Relaxed structures: In3Sb2

In In3Sb2, every In atom was replaced by Ga, Cd or Sn. Each began in the structure of In3Sb2, and the atoms and the lattice relaxed within its symmetry.

In3Sb2 (P-3m1), relaxed in SCAN (VASP):
{"group": "P-3m1", "cell": {"a": 4.807, "c": 7.54}, "sites": [["In", "1a", 0, 0, 0], ["In", "2d", "1/3", "2/3", 0.3681], ["Sb", "2d", "1/3", "2/3", 0.7784]]}

Ga3Sb2 (P-3m1), relaxed in r2SCAN (our DFT code):
{"group": "P-3m1", "cell": {"a": 4.503, "c": 7.218}, "sites": [["Ga", "1a", 0, 0, 0], ["Ga", "2d", "1/3", "2/3", 0.3703], ["Sb", "2d", "1/3", "2/3", 0.7688]]}

Ga3Sb2 (P-3m1), relaxed in PBEsol (our DFT code):
{"group": "P-3m1", "cell": {"a": 4.487, "c": 7.01}, "sites": [["Ga", "1a", 0, 0, 0], ["Ga", "2d", "1/3", "2/3", 0.37], ["Sb", "2d", "1/3", "2/3", 0.7789]]}

Ga3Sb2 (P-3m1), relaxed in SCAN (VASP):
{"group": "P-3m1", "cell": {"a": 4.445, "c": 7.208}, "sites": [["Ga", "1a", 0, 0, 0], ["Ga", "2d", "1/3", "2/3", 0.3779], ["Sb", "2d", "1/3", "2/3", 0.7793]]}

Cd3Sb2 (P-3m1), relaxed in PBEsol (our DFT code):
{"group": "P-3m1", "cell": {"a": 4.492, "c": 7.536}, "sites": [["Cd", "1a", 0, 0, 0], ["Cd", "2d", "1/3", "2/3", 0.3897], ["Sb", "2d", "1/3", "2/3", 0.7848]]}

Cd3Sb2 (P-3m1), relaxed in SCAN (VASP):
{"group": "P-3m1", "cell": {"a": 4.505, "c": 7.604}, "sites": [["Cd", "1a", 0, 0, 0], ["Cd", "2d", "1/3", "2/3", 0.3876], ["Sb", "2d", "1/3", "2/3", 0.7818]]}

Sn3Sb2 (P-3m1), relaxed in r2SCAN (our DFT code):
{"group": "P-3m1", "cell": {"a": 5.302, "c": 6.308}, "sites": [["Sb", "2d", "1/3", "2/3", 0.7625], ["Sn", "1a", 0, 0, 0], ["Sn", "2d", "1/3", "2/3", 0.2621]]}

Sn3Sb2 (P-3m1), relaxed in PBEsol (our DFT code):
{"group": "P-3m1", "cell": {"a": 5.246, "c": 6.258}, "sites": [["Sb", "2d", "1/3", "2/3", 0.7688], ["Sn", "1a", 0, 0, 0], ["Sn", "2d", "1/3", "2/3", 0.2728]]}

Sn3Sb2 (P-3m1), relaxed in SCAN (VASP):
{"group": "P-3m1", "cell": {"a": 5.278, "c": 6.29}, "sites": [["Sb", "2d", "1/3", "2/3", 0.7687], ["Sn", "1a", 0, 0, 0], ["Sn", "2d", "1/3", "2/3", 0.272]]}

Cd3Sb2 (P-3m1), held on the lattice of In3Sb2, relaxed in r2SCAN (our DFT code):
{"group": "P-3m1", "cell": {"a": 4.929, "c": 7.395}, "sites": [["Cd", "1a", 0, 0, 0], ["Cd", "2d", "1/3", "2/3", 0.3688], ["Sb", "2d", "1/3", "2/3", 0.7733]]}

Cd3Sb2 (P-3m1), held on the lattice of In3Sb2, relaxed in PBEsol (our DFT code):
{"group": "P-3m1", "cell": {"a": 4.923, "c": 7.044}, "sites": [["Cd", "1a", 0, 0, 0], ["Cd", "2d", "1/3", "2/3", 0.3682], ["Sb", "2d", "1/3", "2/3", 0.7866]]}

Cd3Sb2 (P-3m1), held on the lattice of In3Sb2, relaxed in SCAN (VASP):
{"group": "P-3m1", "cell": {"a": 4.821, "c": 7.503}, "sites": [["Cd", "1a", 0, 0, 0], ["Cd", "2d", "1/3", "2/3", 0.3758], ["Sb", "2d", "1/3", "2/3", 0.7758]]}
